Computed properties of WOs3 (Pmmn)

WOs3 was derived from CrRu3 (Pmmn) by replacing Ru by Os, then replacing Cr by W.

r2SCAN: meta-GGA DFT (our DFT code), gave the structure
HSE06: hybrid DFT (our DFT code), relaxed for itself
PBEsol: plane-wave DFT (our DFT code), relaxed for itself
MACE-MPA-0: machine-learned potential, relaxed for itself

Computing times, on virtual CPUs of a shared AMD EPYC server
Method | k-points | One run
r2SCAN (our DFT code) | 9×7×8 | 70 s on 1 CPU
r2SCAN (VASP) | 9×7×8 | not given
PBEsol (our DFT code) | 9×7×8 | 44 s on 1 CPU
r2SCAN+rVV10 (our DFT code) | 9×7×8 | 50 s on 1 CPU
HSE12s+SOC (our DFT code) | 7×6×7 | 4.5 min on 16 CPUs
HSE06 (our DFT code) | 7×6×7 | 51 s on 6 CPUs
MACE-MPA-0 | n/a | under 1 s on 1 CPU
One run is the wall time to compute the 8-atom cell from scratch, at fixed geometry with those k-points, plus any analysis of its bands, orbitals and charges, which differs between methods.

HSE06 tends to make a metal's bands too wide and its moments too large, so a GGA is often nearer to measurement. The density of states is a broadened average over interpolated bands, and can be 20% or more from the value at the Fermi level itself.

The crystal is orthorhombic (Pmmn). Its primitive cell in fractional coordinates:
a, b, c = 4.378, 5.516, 4.79 Å; α, β, γ = 90°, 90°, 90°
W 0.5 0.5 0.1623
W 0 0 0.8377
Os 0.5 0 0.1686
Os 0 0.5 0.8314
Os 0.5 0.7505 0.6644
Os 0 0.7495 0.3356
Os 0.5 0.2495 0.6644
Os 0 0.2505 0.3356

Property | Method and value
Formation energy (eV/atom) | r2SCAN gives −0.032, HSE06 gives −0.029, PBEsol gives −0.039, MACE-MPA-0 gives −0.051
Volume per atom (Å³) | r2SCAN gives 14.46, HSE06 gives 14.28, PBEsol gives 14.32, MACE-MPA-0 gives 14.78
Bulk modulus (GPa) | PBEsol gives 401, MACE-MPA-0 gives 386
Density of states at E_F (states/eV per atom) | r2SCAN gives 0.76, HSE06 gives 0.63, PBEsol gives 0.78
Shear modulus (GPa) | PBEsol gives 239, MACE-MPA-0 gives 212
Debye temperature from elasticity (K) | PBEsol gives 450, MACE-MPA-0 gives 426
Highest phonon at Γ (cm⁻¹) | PBEsol gives 198, MACE-MPA-0 gives 159

It has no band gap in r2SCAN, and the states at the Fermi level are mainly Os d. It has none in HSE12s+SOC or HSE06 either.

At 0 K, PBEsol finds no imaginary vibration at the zone centre.